Relaxed structures: HfS3

The amount of Mg in HfS3 was varied, by putting it in place of one Hf atom in cells of 32 and 16 atoms. In each cell the atoms and the lattice relaxed.

Mg substituting for Hf in HfS3 (P21/m), 12.5% Mg, spin-polarized, relaxed in HSE06+D3 (VASP) (doubtful: the cells may be in different spin or electronic states, so their differences needn't come from the stated change):
32
Lattice="-5.0928 7.2117 -0.0261 -5.0846 -7.2056 -0.0152 3.9309 -0.0088 9.141" pbc="T T T"
S -8.447 0.52 1.29
S -5.428 -2.377 1.381
S -3.506 -2.751 1.622
S -3.359 0.86 1.628
S -5.406 0.975 1.621
S -3.379 4.411 1.615
S -5.424 4.544 1.625
S -0.162 0.967 1.663
Hf -4.399 -0.872 3.193
Hf 0.712 -0.934 3.208
Hf -4.395 2.7 3.202
Mg -4.389 -4.505 3.579
S -1.83 -4.516 4.073
S -6.941 -0.897 4.051
S -1.849 -0.901 4.065
S -1.872 2.711 4.066
S -4.396 0.912 5.023
S -4.405 4.496 5.017
S -4.406 -2.594 5.059
S 0.701 0.789 5.078
Hf -1.869 -2.702 5.91
Hf -6.958 0.903 5.903
Hf -1.845 0.904 5.908
Hf -1.855 4.505 5.918
S -5.911 -0.895 7.43
S -0.824 -0.9 7.439
S -0.823 2.705 7.445
S -2.895 -4.502 7.454
S -0.839 -4.498 7.457
S -2.876 -0.896 7.462
S 2.213 -0.91 7.506
S -2.878 2.699 7.455

Mg substituting for Hf in HfS3 (P21/m), 12.5% Mg, spin-polarized, relaxed in rVV10 (our DFT code) (doubtful: the cells may be in different spin or electronic states, so their differences needn't come from the stated change):
32
Lattice="-5.1612 7.3258 0.0159 -5.1521 -7.319 0.0358 3.9008 -0.015 8.9738" pbc="T T T"
S -8.62 0.501 1.209
S -5.605 -2.48 1.397
S -3.596 -2.783 1.528
S -3.463 0.861 1.527
S -3.482 4.444 1.512
S -5.566 0.978 1.551
S -0.226 1.045 1.596
S -5.577 4.62 1.552
Hf -4.511 -0.906 3.142
Hf 0.671 -0.936 3.093
Hf -4.512 2.736 3.148
Mg -4.502 -4.574 3.499
S -1.908 -4.588 4.014
S -7.086 -0.909 4.048
S -1.921 -0.916 4.007
S -1.949 2.752 4.013
S -4.504 -2.655 5.042
S 0.675 0.819 5.007
S -4.494 0.92 5.003
S -4.503 4.571 4.989
Hf -1.925 -2.75 5.884
Hf -7.086 0.925 5.926
Hf -1.905 0.918 5.881
Hf -1.921 4.565 5.889
S -0.849 -4.567 7.447
S -5.976 -0.915 7.446
S -0.817 -0.91 7.4
S -0.841 2.746 7.431
S -2.961 -4.569 7.48
S -2.922 -0.917 7.507
S 2.238 -0.906 7.516
S -2.952 2.742 7.477

Mg substituting for Hf in HfS3 (P21/m), 12.5% Mg, spin-polarized, relaxed in r2SCAN+D3(BJ) (our DFT code) (doubtful: the cells may be in different spin or electronic states, so their differences needn't come from the stated change):
32
Lattice="-5.1117 7.2264 0.0099 -5.1029 -7.2199 0.0264 3.8765 -0.0127 8.9113" pbc="T T T"
S -8.53 0.543 1.247
S -5.527 -2.466 1.399
S -3.546 -2.75 1.527
S -3.424 0.852 1.531
S -5.49 0.956 1.544
S -3.444 4.411 1.515
S -5.506 4.557 1.548
S -0.234 0.996 1.575
Hf -4.457 -0.892 3.126
Hf 0.671 -0.922 3.093
Hf -4.458 2.702 3.124
Mg -4.453 -4.509 3.46
S -1.879 -4.525 3.977
S -7.008 -0.897 4.004
S -1.895 -0.903 3.975
S -1.923 2.716 3.976
S -4.452 4.507 4.947
S -4.453 -2.618 4.997
S 0.674 0.812 4.968
S -4.444 0.911 4.958
Hf -1.902 -2.711 5.827
Hf -1.879 0.906 5.825
Hf -1.892 4.509 5.833
Hf -7.011 0.91 5.858
S -0.819 -0.899 7.337
S -2.924 -4.508 7.397
S -0.847 -4.506 7.374
S -5.928 -0.901 7.371
S -2.891 -0.901 7.42
S 2.218 -0.898 7.428
S -2.913 2.706 7.394
S -0.837 2.709 7.362

Mg substituting for Hf in HfS3 (P21/m), 25% Mg, relaxed in HSE06+D3 (VASP) (doubtful: the cells may be in different spin or electronic states, so their differences needn't come from the stated change):
16
Lattice="-5.1229 3.5902 -0.0155 5.1229 3.5902 0.0155 1.1771 -3.5902 -9.3645" pbc="T T T"
S -2.17 0.215 -7.988
S 2.953 1.58 -7.973
S 1.05 -2.841 -7.655
S 1.05 1.046 -7.655
Mg 1.709 -0.898 -5.791
Hf 1.865 2.693 -5.803
S -0.714 2.693 -5.174
S -0.757 -0.898 -5.119
S 1.84 0.888 -4.11
S 1.84 4.497 -4.11
Hf -0.729 0.907 -3.29
Hf -0.729 4.478 -3.29
S 0.297 6.283 -1.756
S -1.754 2.693 -1.741
S 0.302 2.693 -1.735
S 3.366 2.693 -1.728

Mg substituting for Hf in HfS3 (P21/m), 25% Mg, relaxed in rVV10 (our DFT code) (doubtful: the cells may be in different spin or electronic states, so their differences needn't come from the stated change):
16
Lattice="-5.1936 3.6438 -0.0126 5.1936 3.6438 0.0126 1.1989 -3.6438 -9.267" pbc="T T T"
S -2.189 0.286 -7.97
S 3.005 1.536 -7.957
S 1.045 -2.868 -7.663
S 1.045 1.046 -7.663
Hf 1.893 2.733 -5.785
Mg 1.733 -0.911 -5.745
S -0.761 -0.911 -5.081
S -0.729 2.733 -5.141
S 1.869 0.904 -4.063
S 1.869 4.561 -4.063
Hf -0.737 0.921 -3.22
Hf -0.737 4.544 -3.22
S 0.322 6.377 -1.674
S -1.779 2.733 -1.634
S 0.333 2.733 -1.64
S 3.407 2.733 -1.617

Mg substituting for Hf in HfS3 (P21/m), 25% Mg, relaxed in r2SCAN+D3(BJ) (our DFT code) (doubtful: the cells may be in different spin or electronic states, so their differences needn't come from the stated change):
16
Lattice="-5.1414 3.5994 0.0005 5.1414 3.5994 -0.0005 1.21 -3.5994 -9.2103" pbc="T T T"
S -2.164 0.254 -7.889
S 2.977 1.545 -7.889
S 1.05 -2.838 -7.6
S 1.05 1.038 -7.6
Mg 1.726 -0.9 -5.719
Hf 1.879 2.7 -5.737
S -0.711 2.7 -5.106
S -0.745 -0.9 -5.044
S 1.861 0.891 -4.039
S 1.861 4.508 -4.039
Hf -0.715 0.91 -3.208
Hf -0.715 4.489 -3.208
S 0.33 6.299 -1.679
S -1.739 2.7 -1.639
S 0.337 2.7 -1.648
S 3.397 2.7 -1.638
